Sr2CrV2O9 (Cc)

The starting structure is that of Sr2V3O9 (Cc), with the V on one of its sites replaced by Cr.

Method
VASP relaxed the atoms and the lattice in PBE+U, with PBE PAW potentials (O, V_pv, Cr_pv, Sr_sv), a 520 eV cutoff, Gaussian smearing of 0.05 eV, U = 3.25 eV on V d, U = 3.7 eV on Cr d and 4×4×4 k-points along the computed cell's own vectors. r2SCAN was run once at that geometry, with no U, from the same starting spins. Its potential for Cr has the 3p shell in the core. The spins are collinear and spin–orbit coupling is left out, so no moment has an orbital part. An atom's moment is the part within a sphere round it, so the atoms' moments needn't add up to the cell's. In a test, such moments on V to Ni lay typically 0.2 to 0.4 μB from measured ordered moments. In a test, a search of spin orders like the one below ended with antiparallel spins for three in four known antiferromagnets, and with parallel ones for seven in eight ferromagnets.

Computing times, on virtual CPUs of a shared server
Method | k-points | Work | Runs | Total CPU time
PBE+U (VASP) | 4×4×4 | 1 cell of 28 atoms, relaxed | 5 | 15 h
r2SCAN (VASP) | 4×4×4 | 1 cell of 28 atoms, fixed geometry | 1 | 3.9 h
A total includes any relaxation, mostly from another method's geometry, and further runs for band edges, spin states, other properties or references, whose cells and meshes can differ.

The PBE+U formation energy is against the pure elements, each relaxed by the same method but with no U on V or Cr. It includes the fitted corrections of Wang et al. (2021) that the Materials Project uses: −0.687 eV for each O, −1.700 eV for each V and −1.999 eV for each Cr. In a test on known compounds, such values lay typically 0.05 eV per atom from measured enthalpies, and over 0.18 in one case of ten. It doesn't show whether the crystal is stable against other compounds.

Structure
The crystal is monoclinic (Cc). Its 28-atom cell in POSCAR format:
Sr2CrV2O9
1.0
3.8118 -8.2408 -0.0172
3.8118 8.2408 -0.0172
-3.5261 0 6.1223
O V Cr Sr
18 4 2 4
Direct
0.8156 0.85 0.2772
0.1483 0.18 0.2229
0.18 0.1483 0.7229
0.85 0.8156 0.7772
0.5122 0.7084 0.4728
0.2893 0.4843 0.0291
0.4843 0.2893 0.5291
0.7084 0.5122 0.9728
0.1109 0.5643 0.2788
0.4433 0.8893 0.2192
0.8893 0.4433 0.7192
0.5643 0.1109 0.7788
0.713 0.2825 0.2532
0.2825 0.713 0.7532
0.0027 0.2806 0.4871
0.7199 0.9948 0.007
0.9948 0.7199 0.507
0.2806 0.0027 0.9871
0.9211 0.0761 0.2487
0.0761 0.9211 0.7487
0.9713 0.4797 0.4744
0.4797 0.9713 0.9744
0.3395 0.6602 0.2505
0.6602 0.3395 0.7505
0.1268 0.8731 0.2478
0.8731 0.1268 0.7478
0.546 0.4479 0.2476
0.4479 0.546 0.7476

Spin moments in μB, in the same order of atoms:
PBE+U: 0.00 0.00 0.00 0.00 −0.02 −0.02 −0.02 −0.02 −0.02 −0.02 −0.02 −0.02 −0.09 −0.09 0.00 0.00 0.00 0.00 0.02 0.02 1.06 1.06 1.05 1.05 0.00 0.00 0.00 0.00
r2SCAN: 0.00 0.00 0.00 0.00 0.00 0.00 0.00 0.00 −0.03 −0.02 −0.02 −0.03 −0.11 −0.11 0.00 0.00 0.00 0.00 0.03 0.03 1.06 1.06 0.98 0.98 0.00 0.00 0.00 0.00

Results
Property | Method and value
Net spin moment of the 28-atom cell | PBE+U gives 4.00 μB, r2SCAN gives 3.99 μB
Formation energy | PBE+U gives −2.643 eV/atom
Volume | PBE+U gives 13.70 Å³ per atom

In PBE+U the state given has parallel spins, and a gap at the computed k-points. Its spins started with sizes of 3 μB on V and 4 μB on Cr. The crystal was first relaxed from a start with parallel spins, and two other patterns of signs were then tried at that geometry. The first state is the one given. The nearest other had antiparallel spins that cancel, and lay 3 meV per atom of Cr or V above it. So small a difference leaves the true order open. The relaxation kept the symmetry of the atoms and their starting spins. Any distortions of under 0.02 Å were then averaged out.